Tetragonal NiZnSi from first principles

NiZnSi was derived from NiZnGa (P42/mmc) by replacing Ga by Si.

Method
We optimised the atoms and lattice with plane-wave r2SCAN in our DFT code, keeping the symmetry. For comparison we relaxed it with the hybrid HSE06 (our DFT code).

Computing times, on virtual CPUs of a shared AMD EPYC server
Method | k-points | One run
r2SCAN (our DFT code) | 10×10×8 | 41 s on 1 CPU
TM (VASP) | 10×10×8 | not given
SCAN (VASP) | 10×10×8 | not given
HSE06 (our DFT code) | 8×8×7 | 37 s on 4 CPUs
PBEsol+DMFT (w2dynamics) | 12×12×10 | not given
One run is the wall time to compute the 6-atom cell from scratch, at fixed geometry with those k-points, plus any analysis of its bands, orbitals and charges, which differs between methods. DMFT's k-points and times are for primitive cells, which can have fewer atoms, and one run covers its bands and all the iterations of its loop.

A machine-learned potential finds that this structure, once disturbed, distorts and gains at least 33 meV per atom. The properties listed below are for a state with no moment on Ni. The plasma energy is the unscreened one, from the bands' slopes on the Fermi surface, which was sampled on a fine grid of its own, and not on the k-mesh. It is not the plasmon's energy, which is shifted by transitions between bands. Among metals that have been measured, Drude fits to optical data mostly come within 10% of such values for simple and noble metals. They are up to about 40% lower for transition metals and their compounds, and lower still for strongly correlated ones. The mean over directions is a root mean square. The product ρλ of resistivity and mean free path follows from the Fermi surface alone, which was sampled on a fine grid of its own, and not on the k-mesh. It assumes one mean free path λ for all electrons, and gives neither ρ nor λ by itself. The smaller it is, the less resistivity a thin film's or wire's surfaces add. As a guide to real films it is rough: among metals that have been measured, fits to resistivity against thickness match it for some, and are larger for most, at times tenfold. The mean over directions is a harmonic one. HSE06 tends to make a metal's bands too wide and its moments too large, so a GGA is often nearer to measurement.

Structure
The crystal is tetragonal (P42/mmc). Its primitive cell in POSCAR format:
NiZnSi
1.0
3.9746 0 0
0 3.9746 0
0 0 5.2338
Ni Zn Si
2 2 2
Direct
0 0 0.25
0 0 0.75
0 0.5 0
0.5 0 0.5
0 0.5 0.5
0.5 0 0

Properties
Property | Method and value
Formation energy (eV/atom) | r2SCAN gives −0.153, HSE06 gives −0.150
Volume per atom (Å³) | r2SCAN gives 13.78, HSE06 gives 13.91
Drude plasma energy (mean over directions), in eV | r2SCAN gives 6.65
Resistivity times mean free path, ρλ (mean over directions), in 10⁻¹⁶ Ω m² | r2SCAN gives 8.3

It has no band gap in r2SCAN. It has none in HSE06 either. Dynamical mean-field theory (PBEsol+DMFT in w2dynamics; U = 8.5 eV and J = 0.93 eV on Ni d) describes the paramagnet at 600 K. Such results depend on U and J. The paramagnet is a Fermi liquid. It has a mass enhancement of 1.1 and no large unscreened d moment.

Stability
At 0 K, PBEsol in our DFT code finds it unstable, with imaginary vibration at the zone centre (down to 39i cm⁻¹).